Orthorhombic Ca2Mg2HfScGe4 from first principles

This crystal was built from CaMgHfGe2 (Cmmm; itself made from MgY2Ge2 by substitution) by replacing 50% of the Hf by Sc in an ordered pattern.

Method
The geometry is from PBEsol (VASP, 500 eV cutoff) under symmetry constraints. Values from the machine-learned potential PET-OMat-S follow a separate relaxation.

Computing times, on virtual CPUs of a shared server
Method | k-points | One run
PBEsol (VASP) | 4×4×7 | 5 min on 1 CPU
PET-OMat-S | n/a | under 1 s on 1 CPU
One run is the wall time to compute the 10-atom cell from scratch, at fixed geometry with those k-points, plus any analysis of its bands, orbitals and charges, which differs between methods.

The density of states is a broadened average over interpolated bands, and can be 20% or more from the value at the Fermi level itself.

Structure
The crystal is orthorhombic (Amm2). Its primitive cell in extended XYZ format, in Å:
10
Lattice="7.0877 0.0165 0 -0.3397 7.0795 0 0 0 4.0968" pbc="T T T"
Mg -0.163 3.532 0
Mg 3.535 0.015 0
Ca 4.673 2.312 2.048
Ca 2.074 4.783 2.048
Ge 6.221 0.881 0
Ge 4.264 4.484 0
Ge 2.457 2.584 0
Ge 0.567 6.257 0
Sc 5.585 5.873 2.048
Hf 1.152 1.211 2.048

Properties
Property | PBEsol | PET-OMat-S
Formation energy (eV/atom) | −0.588 | −0.535
Volume per atom (Å³) | 20.56 | 21.25
Bulk modulus (GPa) | n/a | 67
Density of states within 0.4 eV of E_F (states/eV per atom) | 0.37 | n/a

It has no band gap in PBEsol. Local-orbital PBE in the program CP2K has no result, as it failed a test of convergence.

Stability
At 0 K, PET-OMat-S finds no imaginary vibration in a supercell of 20 atoms. Its PBEsol energy of mixing from CaMgHfGe2 and CaMgScGe2 in the Cmmm structure is −5 meV/atom.